Relaxed structures: WO3

The amount of Pt in WO3 was varied, by putting it in place of one W atom in cells of 36 and 24 atoms. In each cell the atoms and the lattice relaxed.

WO3 (P6/mmm), relaxed in CAM-B3LYP:
{"group": "P6/mmm", "cell": {"a": 7.356, "c": 3.784}, "sites": [["O", "3g", 0, 0.5, 0.5], ["O", "6l", 0.2144, 0.4287, 0], ["W", "3f", 0, 0.5, 0]]}

Pt substituting for W in WO3 (P6/mmm), 11.1% Pt, spin-polarized, relaxed in r2SCAN:
{"group": "C2/m", "cell": {"a": 10.589, "b": 12.777, "c": 8.305, "beta": 107.06}, "sites": [["O", "2c", 0, 0, 0.5], ["O", "4e", 0.25, 0.25, 0], ["O", "4g", 0, 0.216, 0], ["O", "4i", 0.171, 0.5, 0.1715], ["O", "8j", 0.0617, 0.3938, 0.8813], ["O", "8j", 0.085, 0.2538, 0.3325], ["O", "8j", 0.1032, 0.1086, 0.7845], ["O", "8j", 0.166, 0.2866, 0.6662], ["O", "8j", 0.222, 0.1074, 0.5439], ["Pt", "2b", 0, 0.5, 0], ["W", "4f", 0.25, 0.25, 0.5], ["W", "4i", 0.169, 0, 0.666], ["W", "8j", 0.0836, 0.2489, 0.8321]]}

Pt substituting for W in WO3 (P6/mmm), 11.1% Pt, spin-polarized, relaxed in PBEsol:
{"group": "C2/m", "cell": {"a": 10.598, "b": 12.778, "c": 8.312, "beta": 107.1}, "sites": [["O", "2c", 0, 0, 0.5], ["O", "4e", 0.25, 0.25, 0], ["O", "4g", 0, 0.216, 0], ["O", "4i", 0.1705, 0.5, 0.1701], ["O", "8j", 0.0609, 0.3936, 0.8812], ["O", "8j", 0.0849, 0.2532, 0.3327], ["O", "8j", 0.1037, 0.1087, 0.7845], ["O", "8j", 0.1659, 0.2865, 0.6664], ["O", "8j", 0.2223, 0.1076, 0.5452], ["Pt", "2b", 0, 0.5, 0], ["W", "4f", 0.25, 0.25, 0.5], ["W", "4i", 0.1684, 0, 0.6674], ["W", "8j", 0.0836, 0.2496, 0.8323]]}

Pt substituting for W in WO3 (P6/mmm), 11.1% Pt, spin-polarized, relaxed in CAM-B3LYP (doubtful: the run may have ended in a false, metastable or unconverged electronic or spin state):
{"group": "C2/m", "cell": {"a": 10.547, "b": 12.746, "c": 8.277, "beta": 107.04}, "sites": [["O", "2c", 0, 0, 0.5], ["O", "4e", 0.25, 0.25, 0], ["O", "4g", 0, 0.2163, 0], ["O", "4i", 0.1718, 0.5, 0.172], ["O", "8j", 0.0616, 0.3941, 0.8825], ["O", "8j", 0.0855, 0.2541, 0.3328], ["O", "8j", 0.1027, 0.1091, 0.7842], ["O", "8j", 0.1659, 0.2864, 0.6661], ["O", "8j", 0.2219, 0.1072, 0.5436], ["Pt", "2b", 0, 0.5, 0], ["W", "4f", 0.25, 0.25, 0.5], ["W", "4i", 0.17, 0, 0.6644], ["W", "8j", 0.0836, 0.2481, 0.8322]]}

Pt substituting for W in WO3 (P6/mmm), 16.7% Pt, spin-polarized, relaxed in r2SCAN:
{"group": "Cmmm", "cell": {"a": 7.391, "b": 12.757, "c": 7.587}, "sites": [["O", "4i", 0, 0.2139, 0], ["O", "4j", 0, 0.2142, 0.5], ["O", "4l", 0, 0.5, 0.2536], ["O", "8m", 0.25, 0.25, 0.2495], ["O", "8p", 0.1802, 0.3926, 0], ["O", "8q", 0.1796, 0.3925, 0.5], ["Pt", "2b", 0, 0.5, 0], ["W", "2c", 0, 0.5, 0.5], ["W", "4e", 0.25, 0.25, 0], ["W", "4f", 0.25, 0.25, 0.5]]}

Pt substituting for W in WO3 (P6/mmm), 16.7% Pt, spin-polarized, relaxed in PBEsol:
{"group": "Cmmm", "cell": {"a": 7.392, "b": 12.764, "c": 7.589}, "sites": [["O", "4i", 0, 0.2132, 0], ["O", "4j", 0, 0.2145, 0.5], ["O", "4l", 0, 0.5, 0.2528], ["O", "8m", 0.25, 0.25, 0.2498], ["O", "8p", 0.1803, 0.3924, 0], ["O", "8q", 0.1792, 0.3925, 0.5], ["Pt", "2b", 0, 0.5, 0], ["W", "2c", 0, 0.5, 0.5], ["W", "4e", 0.25, 0.25, 0], ["W", "4f", 0.25, 0.25, 0.5]]}

Pt substituting for W in WO3 (P6/mmm), 16.7% Pt, spin-polarized, relaxed in CAM-B3LYP (doubtful: the run may have ended in a false, metastable or unconverged electronic or spin state):
{"group": "Cmmm", "cell": {"a": 7.365, "b": 12.707, "c": 7.556}, "sites": [["O", "4i", 0, 0.2143, 0], ["O", "4j", 0, 0.2142, 0.5], ["O", "4l", 0, 0.5, 0.2521], ["O", "8m", 0.25, 0.25, 0.2499], ["O", "8p", 0.1787, 0.3926, 0], ["O", "8q", 0.1791, 0.3926, 0.5], ["Pt", "2b", 0, 0.5, 0], ["W", "2c", 0, 0.5, 0.5], ["W", "4e", 0.25, 0.25, 0], ["W", "4f", 0.25, 0.25, 0.5]]}
